Relaxed structures: Pd2Ni2GeSi

In Pd2Ni2GeSi, every Ni atom was replaced by Co, Ir or Pt. Each began in the structure of Pd2Ni2GeSi, and the atoms and the lattice relaxed within its symmetry.

Pd2Ni2GeSi (P-6m2), unstable to distortion according to a learned potential, relaxed in PBEsol (VASP):
{"group": "P-6m2", "cell": {"a": 4.137, "c": 5.195}, "sites": [["Ge", "1c", "1/3", "2/3", 0], ["Ni", "2g", 0, 0, 0.255], ["Pd", "1d", "1/3", "2/3", 0.5], ["Pd", "1e", "2/3", "1/3", 0], ["Si", "1f", "2/3", "1/3", 0.5]]}

Pd2Ni2GeSi (P-6m2), unstable to distortion according to a learned potential, relaxed in PBE (our DFT code):
{"group": "P-6m2", "cell": {"a": 4.188, "c": 5.28}, "sites": [["Ge", "1c", "1/3", "2/3", 0], ["Ni", "2g", 0, 0, 0.2556], ["Pd", "1d", "1/3", "2/3", 0.5], ["Pd", "1e", "2/3", "1/3", 0], ["Si", "1f", "2/3", "1/3", 0.5]]}

Pd2Ni2GeSi (P-6m2), unstable to distortion according to a learned potential, relaxed in r2SCAN (our DFT code):
{"group": "P-6m2", "cell": {"a": 4.147, "c": 5.229}, "sites": [["Ge", "1c", "1/3", "2/3", 0], ["Ni", "2g", 0, 0, 0.2557], ["Pd", "1d", "1/3", "2/3", 0.5], ["Pd", "1e", "2/3", "1/3", 0], ["Si", "1f", "2/3", "1/3", 0.5]]}

Pd2Co2GeSi (P-6m2), spin-polarized, not the ground state, unstable to distortion according to a learned potential, relaxed in PBE (our DFT code) (doubtful):
{"group": "P-6m2", "cell": {"a": 4.197, "c": 5.238}, "sites": [["Co", "2g", 0, 0, 0.2574], ["Ge", "1c", "1/3", "2/3", 0], ["Pd", "1d", "1/3", "2/3", 0.5], ["Pd", "1e", "2/3", "1/3", 0], ["Si", "1f", "2/3", "1/3", 0.5]]}

Pd2Co2GeSi (P-6m2), spin-polarized, not the ground state, unstable to distortion according to a learned potential, relaxed in r2SCAN (our DFT code) (doubtful):
{"group": "P-6m2", "cell": {"a": 4.199, "c": 5.201}, "sites": [["Co", "2g", 0, 0, 0.256], ["Ge", "1c", "1/3", "2/3", 0], ["Pd", "1d", "1/3", "2/3", 0.5], ["Pd", "1e", "2/3", "1/3", 0], ["Si", "1f", "2/3", "1/3", 0.5]]}

Pd2Ir2GeSi (P-6m2), unstable to distortion according to a learned potential, relaxed in PBE (our DFT code):
{"group": "P-6m2", "cell": {"a": 4.223, "c": 5.613}, "sites": [["Ge", "1c", "1/3", "2/3", 0], ["Ir", "2g", 0, 0, 0.2546], ["Pd", "1d", "1/3", "2/3", 0.5], ["Pd", "1e", "2/3", "1/3", 0], ["Si", "1f", "2/3", "1/3", 0.5]]}

Pd2Ir2GeSi (P-6m2), unstable to distortion according to a learned potential, relaxed in r2SCAN (our DFT code):
{"group": "P-6m2", "cell": {"a": 4.187, "c": 5.575}, "sites": [["Ge", "1c", "1/3", "2/3", 0], ["Ir", "2g", 0, 0, 0.2545], ["Pd", "1d", "1/3", "2/3", 0.5], ["Pd", "1e", "2/3", "1/3", 0], ["Si", "1f", "2/3", "1/3", 0.5]]}

Pd2Pt2GeSi (P-6m2), unstable to distortion according to a learned potential, relaxed in PBE (our DFT code):
{"group": "P-6m2", "cell": {"a": 4.285, "c": 5.673}, "sites": [["Ge", "1c", "1/3", "2/3", 0], ["Pd", "1d", "1/3", "2/3", 0.5], ["Pd", "1e", "2/3", "1/3", 0], ["Pt", "2g", 0, 0, 0.2543], ["Si", "1f", "2/3", "1/3", 0.5]]}

Pd2Pt2GeSi (P-6m2), unstable to distortion according to a learned potential, relaxed in r2SCAN (our DFT code):
{"group": "P-6m2", "cell": {"a": 4.246, "c": 5.628}, "sites": [["Ge", "1c", "1/3", "2/3", 0], ["Pd", "1d", "1/3", "2/3", 0.5], ["Pd", "1e", "2/3", "1/3", 0], ["Pt", "2g", 0, 0, 0.2542], ["Si", "1f", "2/3", "1/3", 0.5]]}

Pd2Pt2GeSi (P-6m2), held on the lattice of Pd2Ni2GeSi, relaxed in PBEsol (VASP):
{"group": "P-6m2", "cell": {"a": 4.137, "c": 5.195}, "sites": [["Ge", "1c", "1/3", "2/3", 0], ["Pd", "1d", "1/3", "2/3", 0.5], ["Pd", "1e", "2/3", "1/3", 0], ["Pt", "2g", 0, 0, 0.2523], ["Si", "1f", "2/3", "1/3", 0.5]]}

Pd2Pt2GeSi (P-6m2), held on the lattice of Pd2Ni2GeSi, relaxed in PBE (our DFT code):
{"group": "P-6m2", "cell": {"a": 4.188, "c": 5.28}, "sites": [["Ge", "1c", "1/3", "2/3", 0], ["Pd", "1d", "1/3", "2/3", 0.5], ["Pd", "1e", "2/3", "1/3", 0], ["Pt", "2g", 0, 0, 0.2525], ["Si", "1f", "2/3", "1/3", 0.5]]}

Pd2Pt2GeSi (P-6m2), held on the lattice of Pd2Ni2GeSi, relaxed in r2SCAN (our DFT code):
{"group": "P-6m2", "cell": {"a": 4.147, "c": 5.229}, "sites": [["Ge", "1c", "1/3", "2/3", 0], ["Pd", "1d", "1/3", "2/3", 0.5], ["Pd", "1e", "2/3", "1/3", 0], ["Pt", "2g", 0, 0, 0.2524], ["Si", "1f", "2/3", "1/3", 0.5]]}
